TaGeAs (P4/nmm)

This crystal was modelled from TaGeSb (P4/nmm) by replacing Sb by As.

Structure relaxed by r2SCAN in the program VASP. Also run on that structure: RPA@r2SCAN (VASP). Relaxed separately: the machine-learned potential PET-OMat-S.

Computing times, on virtual CPUs of a shared AMD EPYC server
Method | k-points | One run
r2SCAN (VASP) | 11×11×5 | not given
r2SCAN (GPAW) | 11×11×5 | 1.7 min on 4 CPUs
SCAN (VASP) | 11×11×5 | not given
RPA@r2SCAN (VASP) | n/a | not given
PET-OMat-S | n/a | under 1 s on 1 CPU
One run is the wall time to compute the 6-atom cell from scratch, at fixed geometry with those k-points, plus any analysis of its bands, orbitals and charges, which differs between methods. The RPA's time for a cell covers about twenty starts of its program, on the primitive cell and several k-meshes, which count as one run.

The RPA's numerical error is about 5 meV per atom in a crystal with a clear gap and 15 in one without, or at times three times that, so it doesn't resolve smaller differences. The density of states is a broadened average over interpolated bands, and can be 20% or more from the value at the Fermi level itself.

The crystal is tetragonal (P4/nmm). Its primitive cell in POSCAR format:
TaGeAs
1.0
3.5884 0 0
0 3.5884 0
0 0 7.8941
Ge As Ta
2 2 2
Direct
0 0 0
0.5 0.5 0
0.5 0 0.6098
0 0.5 0.3902
0.5 0 0.2621
0 0.5 0.7379

Property | Method and value
Formation energy (eV/atom) | r2SCAN gives −0.392, RPA@r2SCAN gives −0.427, PET-OMat-S gives −0.345
Volume per atom (Å³) | r2SCAN gives 16.94, PET-OMat-S gives 17.29
Bulk modulus (GPa) | PET-OMat-S gives 141
Density of states at E_F (states/eV per atom) | r2SCAN gives 0.24

It has no band gap in r2SCAN, and the states at the Fermi level are mainly Ta d.

At 0 K, PET-OMat-S finds no imaginary vibration in a supercell of 24 atoms.